Relaxed structures: Al7PSb6

One point defect at a time was put into Al7PSb6: Al vacancy (site 1 of 4); P-on-Al antisite (site 1 of 4). The perfect cell has 28 atoms. Its lattice was held, and the atoms relaxed.

Al7PSb6 (I-4m2), relaxed in PBEsol:
{"group": "I-4m2", "cell": {"a": 4.295, "c": 42.138}, "sites": [["Al", "2a", 0, 0, 0], ["Al", "4e", 0, 0, 0.1477], ["Al", "4e", 0, 0, 0.2788], ["Al", "4e", 0, 0, 0.4261], ["P", "2d", 0, 0.5, 0.75], ["Sb", "4f", 0, 0.5, 0.0369], ["Sb", "4f", 0, 0.5, 0.1845], ["Sb", "4f", 0, 0.5, 0.6108]]}

A neutral Al vacancy (site 1 of 4) in Al7PSb6 (I-4m2), 28-atom cell, relaxed in PBEsol:
27
Lattice="-4.2952 -4.2952 0 4.2952 -4.2952 0 2.1476 -2.1476 21.0689" pbc="T T T"
Al 0 -4.295 0.232
Al 4.295 -4.295 0.23
Sb 2.149 -4.584 1.847
Sb -2.149 -4.006 1.847
Al 2.148 -2.148 3.04
Sb 0.18 -6.444 4.377
Sb -0.18 -2.146 4.377
Al 0 -4.295 5.995
Al 4.295 -4.295 5.997
Sb -2.148 -4.319 7.607
Sb 2.148 -4.271 7.607
Al 2.148 -6.443 9.181
Al 2.148 -2.148 9.218
P 0.005 -6.441 10.46
P -0.005 -2.149 10.46
Al 0 -4.295 11.717
Al 4.295 -4.295 11.709
Sb 2.143 -8.592 13.302
Sb 2.152 -4.294 13.302
Al 2.148 -6.443 14.888
Al 2.148 -2.148 14.89
Sb 4.294 -6.464 16.486
Sb 0.001 -6.421 16.486
Al 4.295 -4.295 18.041
Al 0 -4.295 18.125
Sb 2.103 -8.59 19.684
Sb 2.193 -4.295 19.684

A neutral P-on-Al antisite (site 1 of 4) in Al7PSb6 (I-4m2), 28-atom cell, relaxed in PBEsol:
28
Lattice="-4.2952 -4.2952 0 4.2952 -4.2952 0 2.1476 -2.1476 21.0689" pbc="T T T"
Sb -2.148 -4.322 1.534
Sb 2.148 -4.268 1.534
P 2.148 -6.443 3.113
Al 2.148 -2.148 3.111
Sb -0.03 -6.443 4.69
Sb 0.03 -2.148 4.69
Al 0 -4.295 6.237
Al 4.295 -4.295 6.237
Sb -2.148 -4.296 7.785
Sb 2.148 -4.294 7.785
Al 2.148 -6.443 9.338
Al 2.148 -2.148 9.331
P -0.002 -6.443 10.54
P 0.002 -2.148 10.54
Al 0 -4.295 11.75
Al 4.295 -4.295 11.749
Sb 2.147 -8.59 13.293
Sb 2.148 -4.296 13.293
Al 2.148 -6.443 14.84
Al 2.148 -2.148 14.839
Sb 0 -6.443 16.395
Sb 4.296 -6.443 16.395
Al 0 -4.295 17.943
Al 4.295 -4.295 17.946
Sb 2.145 -8.59 19.504
Sb 2.15 -4.295 19.504
Al 2.148 -6.443 21.058
Al 2.148 -2.148 21.057

A neutral P-on-Al antisite (site 1 of 4) in Al7PSb6 (I-4m2), 28-atom cell, relaxed in r2SCAN:
28
Lattice="-4.3044 -4.3044 0 4.3044 -4.3044 0 2.1522 -2.1522 21.1833" pbc="T T T"
Sb -2.152 -4.343 1.53
Sb 2.152 -4.266 1.53
P 2.152 -6.457 3.126
Al 2.152 -2.152 3.125
Sb -0.04 -6.457 4.72
Sb 0.04 -2.152 4.72
Al 0 -4.304 6.27
Al 4.304 -4.304 6.27
Sb -2.152 -4.302 7.824
Sb 2.152 -4.307 7.824
Al 2.152 -6.457 9.384
Al 2.152 -2.152 9.373
P -0.002 -6.457 10.6
P 0.002 -2.152 10.6
Al 0 -4.304 11.825
Al 4.304 -4.304 11.826
Sb 2.152 -8.608 13.375
Sb 2.152 -4.305 13.375
Al 2.152 -6.457 14.927
Al 2.152 -2.152 14.926
Sb 0 -6.459 16.487
Sb 4.305 -6.454 16.487
Al 0 -4.304 18.037
Al 4.304 -4.304 18.047
Sb 2.154 -8.609 19.605
Sb 2.151 -4.305 19.605
Al 2.152 -6.457 21.165
Al 2.152 -2.152 21.165
